Relaxed structures: Cu2CdSnTe4

In Cu2CdSnTe4, every Sn atom was replaced by Si or Zr. Each began in the structure of Cu2CdSnTe4, and the atoms and the lattice relaxed within its symmetry.

Cu2CdSnTe4 (Aem2), relaxed in PBEsol (our DFT code):
{"group": "Aem2", "cell": {"a": 8.835, "b": 8.732, "c": 12.263}, "sites": [["Cd", "4c", 0.2257, 0.25, 0.7519], ["Cu", "4a", 0, 0, 0.4907], ["Cu", "4c", 0.2387, 0.25, 0.2502], ["Sn", "4b", 0.5, 0, 0.0124], ["Te", "4c", 0.0227, 0.25, 0.3849], ["Te", "4c", 0.4852, 0.25, 0.3585], ["Te", "8d", 0.2198, 0.0188, 0.1257]]}

Cu2CdSnTe4 (Aem2), relaxed in BEEF-vdW (VASP):
{"group": "Aem2", "cell": {"a": 9.072, "b": 8.998, "c": 12.674}, "sites": [["Cd", "4c", 0.224, 0.25, 0.7518], ["Cu", "4a", 0, 0, 0.4904], ["Cu", "4c", 0.2374, 0.25, 0.2502], ["Sn", "4b", 0.5, 0, 0.0111], ["Te", "4c", 0.0223, 0.25, 0.3847], ["Te", "4c", 0.4859, 0.25, 0.3613], ["Te", "8d", 0.2241, 0.0182, 0.1253]]}

Cu2CdSnTe4 (Aem2), relaxed in r2SCAN+SOC (our DFT code):
{"group": "Aem2", "cell": {"a": 8.887, "b": 8.862, "c": 12.382}, "sites": [["Cd", "4c", 0.222, 0.25, 0.7505], ["Cu", "4a", 0, 0, 0.4912], ["Cu", "4c", 0.2399, 0.25, 0.2506], ["Sn", "4b", 0.5, 0, 0.0106], ["Te", "4c", 0.0233, 0.25, 0.3854], ["Te", "4c", 0.4873, 0.25, 0.3606], ["Te", "8d", 0.2249, 0.019, 0.1255]]}

Cu2CdSnTe4 (Aem2), relaxed in HSE06 (our DFT code):
{"group": "Aem2", "cell": {"a": 8.854, "b": 8.914, "c": 12.441}, "sites": [["Cd", "4c", 0.2208, 0.25, 0.7497], ["Cu", "4a", 0, 0, 0.4878], ["Cu", "4c", 0.2441, 0.25, 0.2507], ["Sn", "4b", 0.5, 0, 0.0115], ["Te", "4c", 0.0235, 0.25, 0.3831], ["Te", "4c", 0.4909, 0.25, 0.367], ["Te", "8d", 0.2316, 0.0174, 0.1251]]}

Cu2CdSnTe4 (Aem2), relaxed in LDA (CP2K):
{"group": "Aem2", "cell": {"a": 8.799, "b": 8.706, "c": 12.199}, "sites": [["Cd", "4c", 0.2285, 0.25, 0.7519], ["Cu", "4a", 0, 0, 0.4906], ["Cu", "4c", 0.2382, 0.25, 0.2501], ["Sn", "4b", 0.5, 0, 0.0121], ["Te", "4c", 0.021, 0.25, 0.3845], ["Te", "4c", 0.4841, 0.25, 0.3598], ["Te", "8d", 0.2215, 0.0183, 0.1254]]}

Cu2CdSiTe4 (Aem2), relaxed in PBEsol (our DFT code):
{"group": "Aem2", "cell": {"a": 8.493, "b": 8.677, "c": 11.944}, "sites": [["Cd", "4c", 0.2353, 0.25, 0.748], ["Cu", "4a", 0, 0, 0.4889], ["Cu", "4c", 0.2574, 0.25, 0.2496], ["Si", "4b", 0.5, 0, 0.0095], ["Te", "4c", 0.0247, 0.25, 0.3801], ["Te", "4c", 0.4891, 0.25, 0.3842], ["Te", "8d", 0.2444, 0.0194, 0.1199]]}

Cu2CdSiTe4 (Aem2), relaxed in BEEF-vdW (VASP):
{"group": "Aem2", "cell": {"a": 8.742, "b": 8.862, "c": 12.368}, "sites": [["Cd", "4c", 0.2355, 0.25, 0.7495], ["Cu", "4a", 0, 0, 0.4867], ["Cu", "4c", 0.2576, 0.25, 0.2499], ["Si", "4b", 0.5, 0, 0.0104], ["Te", "4c", 0.0248, 0.25, 0.378], ["Te", "4c", 0.4891, 0.25, 0.3878], ["Te", "8d", 0.2498, 0.0184, 0.1188]]}

Cu2CdSiTe4 (Aem2), relaxed in HSE06 (our DFT code):
{"group": "Aem2", "cell": {"a": 8.63, "b": 8.679, "c": 12.233}, "sites": [["Cd", "4c", 0.2338, 0.25, 0.7495], ["Cu", "4a", 0, 0, 0.4864], ["Cu", "4c", 0.2593, 0.25, 0.2503], ["Si", "4b", 0.5, 0, 0.0124], ["Te", "4c", 0.0245, 0.25, 0.3765], ["Te", "4c", 0.4914, 0.25, 0.3879], ["Te", "8d", 0.251, 0.017, 0.1185]]}

Cu2CdSiTe4 (Aem2), relaxed in LDA (CP2K):
{"group": "Aem2", "cell": {"a": 8.466, "b": 8.684, "c": 11.861}, "sites": [["Cd", "4c", 0.2392, 0.25, 0.7482], ["Cu", "4a", 0, 0, 0.4889], ["Cu", "4c", 0.2552, 0.25, 0.2492], ["Si", "4b", 0.5, 0, 0.0088], ["Te", "4c", 0.0221, 0.25, 0.38], ["Te", "4c", 0.4868, 0.25, 0.3847], ["Te", "8d", 0.2446, 0.0188, 0.1201]]}

Cu2CdZrTe4 (Aem2), relaxed in PBEsol (our DFT code):
{"group": "Aem2", "cell": {"a": 8.715, "b": 8.673, "c": 12.383}, "sites": [["Cd", "4c", 0.2222, 0.25, 0.7515], ["Cu", "4a", 0, 0, 0.4909], ["Cu", "4c", 0.235, 0.25, 0.2499], ["Te", "4c", 0.0228, 0.25, 0.3876], ["Te", "4c", 0.4845, 0.25, 0.3658], ["Te", "8d", 0.232, 0.0179, 0.1226], ["Zr", "4b", 0.5, 0, 0.0091]]}

Cu2CdZrTe4 (Aem2), relaxed in BEEF-vdW (VASP):
{"group": "Aem2", "cell": {"a": 8.939, "b": 9.022, "c": 12.709}, "sites": [["Cd", "4c", 0.218, 0.25, 0.7501], ["Cu", "4a", 0, 0, 0.4874], ["Cu", "4c", 0.2328, 0.25, 0.2496], ["Te", "4c", 0.0227, 0.25, 0.3882], ["Te", "4c", 0.4866, 0.25, 0.3721], ["Te", "8d", 0.2387, 0.0171, 0.1224], ["Zr", "4b", 0.5, 0, 0.0077]]}

Cu2CdZrTe4 (Aem2), relaxed in r2SCAN+SOC (our DFT code):
{"group": "Aem2", "cell": {"a": 8.794, "b": 8.852, "c": 12.474}, "sites": [["Cd", "4c", 0.2171, 0.25, 0.7498], ["Cu", "4a", 0, 0, 0.4894], ["Cu", "4c", 0.2353, 0.25, 0.2501], ["Te", "4c", 0.0233, 0.25, 0.3883], ["Te", "4c", 0.4875, 0.25, 0.3678], ["Te", "8d", 0.2348, 0.0175, 0.1233], ["Zr", "4b", 0.5, 0, 0.0081]]}

Cu2CdZrTe4 (Aem2), relaxed in HSE06 (our DFT code):
{"group": "Aem2", "cell": {"a": 8.815, "b": 8.951, "c": 12.532}, "sites": [["Cd", "4c", 0.2159, 0.25, 0.7493], ["Cu", "4a", 0, 0, 0.4858], ["Cu", "4c", 0.2355, 0.25, 0.2499], ["Te", "4c", 0.0221, 0.25, 0.3873], ["Te", "4c", 0.4898, 0.25, 0.372], ["Te", "8d", 0.2389, 0.0155, 0.1236], ["Zr", "4b", 0.5, 0, 0.0084]]}

Cu2CdZrTe4 (Aem2), relaxed in LDA (CP2K):
{"group": "Aem2", "cell": {"a": 8.692, "b": 8.602, "c": 12.364}, "sites": [["Cd", "4c", 0.2279, 0.25, 0.7524], ["Cu", "4a", 0, 0, 0.4918], ["Cu", "4c", 0.2328, 0.25, 0.2497], ["Te", "4c", 0.0197, 0.25, 0.3863], ["Te", "4c", 0.4811, 0.25, 0.3664], ["Te", "8d", 0.2326, 0.0172, 0.1222], ["Zr", "4b", 0.5, 0, 0.0091]]}
